Crystal record: In2GaAlO4 (P312)

In2GaAlO4 was modelled from Cu2GaAlO4 (P-3m1; itself made from CuGaO2 by substitution) by replacing Cu by In, then rearranging the Al and Ga atoms into a pattern of space group P312.

Quantum ESPRESSO relaxed the cell in PBE, with GBRV 1.5 ultrasoft PBE pseudopotentials, cutoffs of 50 Ry for the orbitals and 400 Ry for the density, and Gaussian smearing of 0.1 eV. A copy was also relaxed with the machine-learned potential MACE-MPA-0.

Computing times, on virtual CPUs of a shared server
Method | k-points | One run
PBE (Quantum ESPRESSO) | 7×7×2 | 3.9 min on 16 CPUs
MACE-MPA-0 | n/a | under 1 s on 1 CPU
One run is the wall time to compute the 24-atom cell from scratch, at fixed geometry with those k-points, plus any analysis of its bands, orbitals and charges, which differs between methods.

The density of states is a broadened average over interpolated bands, and can be 20% or more from the value at the Fermi level itself. The orbitals' densities at the program's own Fermi level add up to more than the PBE density of states. Two such values in three are over 10% too low, and some by half.

Formation energy (eV/atom): PBE gives −1.752, MACE-MPA-0 gives −1.858
Volume per atom (Å³): PBE gives 12.67, MACE-MPA-0 gives 12.93
Bulk modulus (GPa): MACE-MPA-0 gives 129
Density of states within 0.4 eV of E_F (states/eV per atom): PBE gives 0.04

It has no band gap in PBE, and the states at the Fermi level are mainly In s and O p.

At 0 K, MACE-MPA-0 finds no imaginary vibration at the zone centre.

The crystal is trigonal, P312 (No. 149), with a = 5.171 Å, c = 13.129 Å. Its sites are O 6l (0.0110, 1/3, 0.4252), 6l (0.3222, 0, 0.0769); Al 1b (0, 0, 1/2), 1d (1/3, 2/3, 1/2), 1a (0, 0, 0); Ga 1f (2/3, 1/3, 1/2), 1c (1/3, 2/3, 0), 1e (2/3, 1/3, 0); In 6l (0.0002, 0.3331, 0.2509).